Relaxed structures: Sr2CuO2F2

In Sr2CuO2F2, every Cu atom was replaced by Mn, Fe or Ni. Each began in the structure of Sr2CuO2F2, and the atoms and the lattice relaxed within its symmetry.

Sr2CuO2F2 (I4/mmm), relaxed in r2SCAN (our DFT code):
{"group": "I4/mmm", "cell": {"a": 3.954, "c": 12.823}, "sites": [["Cu", "2a", 0, 0, 0], ["F", "4d", 0, 0.5, 0.25], ["O", "4c", 0, 0.5, 0], ["Sr", "4e", 0, 0, 0.3657]]}

Sr2CuO2F2 (I4/mmm), relaxed in PBEsol (our DFT code):
{"group": "I4/mmm", "cell": {"a": 3.932, "c": 12.752}, "sites": [["Cu", "2a", 0, 0, 0], ["F", "4d", 0, 0.5, 0.25], ["O", "4c", 0, 0.5, 0], ["Sr", "4e", 0, 0, 0.3654]]}

Sr2CuO2F2 (I4/mmm), relaxed in HSE06 (our DFT code):
{"group": "I4/mmm", "cell": {"a": 3.967, "c": 12.815}, "sites": [["Cu", "2a", 0, 0, 0], ["F", "4d", 0, 0.5, 0.25], ["O", "4c", 0, 0.5, 0], ["Sr", "4e", 0, 0, 0.3662]]}

Sr2CuO2F2 (I4/mmm), relaxed in WC (SIESTA):
{"group": "I4/mmm", "cell": {"a": 3.949, "c": 12.666}, "sites": [["Cu", "2a", 0, 0, 0], ["F", "4d", 0, 0.5, 0.25], ["O", "4c", 0, 0.5, 0], ["Sr", "4e", 0, 0, 0.3653]]}

Sr2MnO2F2 (I4/mmm), spin-polarized, not the ground state, relaxed in PBEsol (our DFT code):
{"group": "I4/mmm", "cell": {"a": 3.894, "c": 13.126}, "sites": [["F", "4d", 0, 0.5, 0.25], ["Mn", "2a", 0, 0, 0], ["O", "4c", 0, 0.5, 0], ["Sr", "4e", 0, 0, 0.3624]]}

Sr2MnO2F2 (I4/mmm), spin-polarized, not the ground state, relaxed in HSE06 (our DFT code):
{"group": "I4/mmm", "cell": {"a": 3.915, "c": 13.213}, "sites": [["F", "4d", 0, 0.5, 0.25], ["Mn", "2a", 0, 0, 0], ["O", "4c", 0, 0.5, 0], ["Sr", "4e", 0, 0, 0.363]]}

Sr2FeO2F2 (I4/mmm), spin-polarized, relaxed in PBEsol (our DFT code):
{"group": "I4/mmm", "cell": {"a": 3.898, "c": 13.026}, "sites": [["F", "4d", 0, 0.5, 0.25], ["Fe", "2a", 0, 0, 0], ["O", "4c", 0, 0.5, 0], ["Sr", "4e", 0, 0, 0.3632]]}

Sr2FeO2F2 (I4/mmm), spin-polarized, relaxed in HSE06 (our DFT code):
{"group": "I4/mmm", "cell": {"a": 4.034, "c": 12.822}, "sites": [["F", "4d", 0, 0.5, 0.25], ["Fe", "2a", 0, 0, 0], ["O", "4c", 0, 0.5, 0], ["Sr", "4e", 0, 0, 0.3643]]}

Sr2NiO2F2 (I4/mmm), spin-polarized, relaxed in PBEsol (our DFT code):
{"group": "I4/mmm", "cell": {"a": 3.865, "c": 12.933}, "sites": [["F", "4d", 0, 0.5, 0.25], ["Ni", "2a", 0, 0, 0], ["O", "4c", 0, 0.5, 0], ["Sr", "4e", 0, 0, 0.3652]]}

Sr2NiO2F2 (I4/mmm), spin-polarized, relaxed in WC (SIESTA):
{"group": "I4/mmm", "cell": {"a": 3.888, "c": 12.813}, "sites": [["F", "4d", 0, 0.5, 0.25], ["Ni", "2a", 0, 0, 0], ["O", "4c", 0, 0.5, 0], ["Sr", "4e", 0, 0, 0.3651]]}

Sr2MnO2F2 (I4/mmm), held on the lattice of Sr2CuO2F2, spin-polarized, relaxed in r2SCAN (our DFT code):
{"group": "I4/mmm", "cell": {"a": 3.954, "c": 12.823}, "sites": [["F", "4d", 0, 0.5, 0.25], ["Mn", "2a", 0, 0, 0], ["O", "4c", 0, 0.5, 0], ["Sr", "4e", 0, 0, 0.3625]]}

Sr2MnO2F2 (I4/mmm), held on the lattice of Sr2CuO2F2, spin-polarized, relaxed in PBEsol (our DFT code):
{"group": "I4/mmm", "cell": {"a": 3.932, "c": 12.752}, "sites": [["F", "4d", 0, 0.5, 0.25], ["Mn", "2a", 0, 0, 0], ["O", "4c", 0, 0.5, 0], ["Sr", "4e", 0, 0, 0.3622]]}

Sr2MnO2F2 (I4/mmm), held on the lattice of Sr2CuO2F2, spin-polarized, relaxed in HSE06 (our DFT code) (doubtful):
{"group": "I4/mmm", "cell": {"a": 3.967, "c": 12.815}, "sites": [["F", "4d", 0, 0.5, 0.25], ["Mn", "2a", 0, 0, 0], ["O", "4c", 0, 0.5, 0], ["Sr", "4e", 0, 0, 0.366]]}
